Relaxed structures: Cd3SSe2

In Cd3SSe2, every Cd atom was replaced by Mg, Zn or Hg. Each began in the structure of Cd3SSe2, and the atoms and the lattice relaxed within its symmetry.

Mg3SSe2 (P3m1), relaxed in r2SCAN (VASP):
{"group": "P3m1", "cell": {"a": 4.13, "c": 20.262}, "sites": [["Mg", "1a", 0, 0, 0.0092], ["Mg", "1a", 0, 0, 0.4953], ["Mg", "1b", "1/3", "2/3", 0.1665], ["Mg", "1b", "1/3", "2/3", 0.6666], ["Mg", "1c", "2/3", "1/3", 0.3239], ["Mg", "1c", "2/3", "1/3", 0.8379], ["S", "1b", "1/3", "2/3", 0.0458], ["S", "1c", "2/3", "1/3", 0.2031], ["Se", "1a", 0, 0, 0.3685], ["Se", "1a", 0, 0, 0.8824], ["Se", "1b", "1/3", "2/3", 0.5397], ["Se", "1c", "2/3", "1/3", 0.711]]}

Mg3SSe2 (P3m1), relaxed in PBEsol (VASP):
{"group": "P3m1", "cell": {"a": 4.127, "c": 20.257}, "sites": [["Mg", "1a", 0, 0, 0.0097], ["Mg", "1a", 0, 0, 0.4951], ["Mg", "1b", "1/3", "2/3", 0.1665], ["Mg", "1b", "1/3", "2/3", 0.6666], ["Mg", "1c", "2/3", "1/3", 0.3234], ["Mg", "1c", "2/3", "1/3", 0.8382], ["S", "1b", "1/3", "2/3", 0.0458], ["S", "1c", "2/3", "1/3", 0.2027], ["Se", "1a", 0, 0, 0.3682], ["Se", "1a", 0, 0, 0.8829], ["Se", "1b", "1/3", "2/3", 0.5398], ["Se", "1c", "2/3", "1/3", 0.7113]]}
